Relaxed structures: MnCo2Ge

The amount of As in MnCo2Ge was varied, by putting it in place of one Co atom in cells of 32, 16 and 8 atoms. In each cell the atoms and the lattice relaxed.

MnCo2Ge (Fm-3m), spin-polarized, relaxed in vdW-DF (SIESTA):
{"group": "Fm-3m", "cell": {"a": 5.835}, "sites": [["Co", "8c", 0.25, 0.25, 0.25], ["Ge", "4b", 0, 0, 0.5], ["Mn", "4a", 0, 0, 0]]}

As substituting for Co in MnCo2Ge (Fm-3m), 6.25% As, spin-polarized, relaxed in r2SCAN (our DFT code):
{"group": "F-43m", "cell": {"a": 11.488}, "sites": [["As", "4a", 0, 0, 0], ["Co", "4b", 0, 0, 0.5], ["Co", "4c", 0.25, 0.25, 0.25], ["Co", "4d", 0.25, 0.25, 0.75], ["Co", "24f", 0, 0, 0.2477], ["Co", "24g", 0, 0.25, 0.25], ["Ge", "16e", 0.1251, 0.1251, 0.3749], ["Ge", "16e", 0.1341, 0.1341, 0.8659], ["Mn", "16e", 0.1229, 0.1229, 0.6229], ["Mn", "16e", 0.1259, 0.1259, 0.1259]]}

As substituting for Co in MnCo2Ge (Fm-3m), 6.25% As, spin-polarized, relaxed in PBEsol (our DFT code):
{"group": "F-43m", "cell": {"a": 11.406}, "sites": [["As", "4a", 0, 0, 0], ["Co", "4b", 0, 0, 0.5], ["Co", "4c", 0.25, 0.25, 0.25], ["Co", "4d", 0.25, 0.25, 0.75], ["Co", "24f", 0, 0, 0.2501], ["Co", "24g", 0.0007, 0.25, 0.25], ["Ge", "16e", 0.1248, 0.1248, 0.3752], ["Ge", "16e", 0.1331, 0.1331, 0.8669], ["Mn", "16e", 0.1234, 0.1234, 0.6234], ["Mn", "16e", 0.1252, 0.1252, 0.1252]]}

As substituting for Co in MnCo2Ge (Fm-3m), 6.25% As, spin-polarized, relaxed in r2SCAN+rVV10 (our DFT code):
{"group": "F-43m", "cell": {"a": 11.452}, "sites": [["As", "4a", 0, 0, 0], ["Co", "4b", 0, 0, 0.5], ["Co", "4c", 0.25, 0.25, 0.25], ["Co", "4d", 0.25, 0.25, 0.75], ["Co", "24f", 0, 0, 0.2477], ["Co", "24g", 0.0001, 0.25, 0.25], ["Ge", "16e", 0.125, 0.125, 0.375], ["Ge", "16e", 0.134, 0.134, 0.866], ["Mn", "16e", 0.1229, 0.1229, 0.6229], ["Mn", "16e", 0.1259, 0.1259, 0.1259]]}

As substituting for Co in MnCo2Ge (Fm-3m), 12.5% As, spin-polarized, relaxed in r2SCAN (our DFT code):
{"group": "P-43m", "cell": {"a": 5.822}, "sites": [["As", "1a", 0, 0, 0], ["Co", "1b", 0.5, 0.5, 0.5], ["Co", "3c", 0, 0.5, 0.5], ["Co", "3d", 0, 0, 0.5], ["Ge", "4e", 0.2689, 0.2689, 0.2689], ["Mn", "4e", 0.2495, 0.2495, 0.7505]]}

As substituting for Co in MnCo2Ge (Fm-3m), 12.5% As, spin-polarized, relaxed in PBEsol (our DFT code):
{"group": "P-43m", "cell": {"a": 5.754}, "sites": [["As", "1a", 0, 0, 0], ["Co", "1b", 0.5, 0.5, 0.5], ["Co", "3c", 0, 0.5, 0.5], ["Co", "3d", 0, 0, 0.5], ["Ge", "4e", 0.2662, 0.2662, 0.2662], ["Mn", "4e", 0.2475, 0.2475, 0.7525]]}

As substituting for Co in MnCo2Ge (Fm-3m), 12.5% As, spin-polarized, relaxed in r2SCAN+rVV10 (our DFT code):
{"group": "P-43m", "cell": {"a": 5.8}, "sites": [["As", "1a", 0, 0, 0], ["Co", "1b", 0.5, 0.5, 0.5], ["Co", "3c", 0, 0.5, 0.5], ["Co", "3d", 0, 0, 0.5], ["Ge", "4e", 0.2686, 0.2686, 0.2686], ["Mn", "4e", 0.2493, 0.2493, 0.7507]]}

As substituting for Co in MnCo2Ge (Fm-3m), 25% As, spin-polarized, relaxed in r2SCAN (our DFT code):
8
Lattice="2.6369 -2.6369 0 2.6369 2.6369 0 0 0 7.6864" pbc="T T T"
Co 1.318 -1.318 1.922
As 1.318 1.318 1.922
Mn 2.637 0 3.851
Ge 0 0 4.36
Co 1.318 -1.318 5.765
Co 1.318 1.318 5.765
Ge 2.637 0 7.17
Mn 0 0 7.679

As substituting for Co in MnCo2Ge (Fm-3m), 25% As, spin-polarized, relaxed in PBEsol (our DFT code):
8
Lattice="2.5317 -2.5317 0 2.5317 2.5317 0 0 0 7.6959" pbc="T T T"
Mn 0 0 0.068
Co 1.266 -1.266 1.924
As 1.266 1.266 1.924
Mn 2.532 0 3.78
Ge 0 0 4.264
Co 1.266 -1.266 5.772
Co 1.266 1.266 5.772
Ge 2.532 0 7.28

As substituting for Co in MnCo2Ge (Fm-3m), 25% As, spin-polarized, relaxed in r2SCAN+rVV10 (our DFT code):
8
Lattice="2.6203 -2.6203 0 2.6203 2.6203 0 0 0 7.6686" pbc="T T T"
Co 1.31 -1.31 1.917
As 1.31 1.31 1.917
Mn 2.62 0 3.838
Ge 0 0 4.337
Co 1.31 -1.31 5.751
Co 1.31 1.31 5.751
Ge 2.62 0 7.165
Mn 0 0 7.665

As substituting for Co in MnCo2Ge (Fm-3m), 25% As, spin-polarized, relaxed in HSE06 (our DFT code):
8
Lattice="2.7561 -2.7561 0 2.7561 2.7561 0 0 0 7.4683" pbc="T T T"
Co 1.378 -1.378 1.867
As 1.378 1.378 1.867
Mn 2.756 0 3.813
Ge 0 0 4.257
Co 1.378 -1.378 5.601
Co 1.378 1.378 5.601
Ge 2.756 0 6.945
Mn 0 0 7.389

As substituting for Co in MnCo2Ge (Fm-3m), 25% As, spin-polarized, relaxed in vdW-DF (SIESTA):
8
Lattice="2.641 -2.641 0 2.641 2.641 0 0 0 8.0498" pbc="T T T"
Mn 0 0 0.077
Co 1.32 -1.32 2.012
As 1.32 1.32 2.012
Mn 2.641 0 3.948
Ge 0 0 4.545
Co 1.32 -1.32 6.037
Co 1.32 1.32 6.037
Ge 2.641 0 7.53
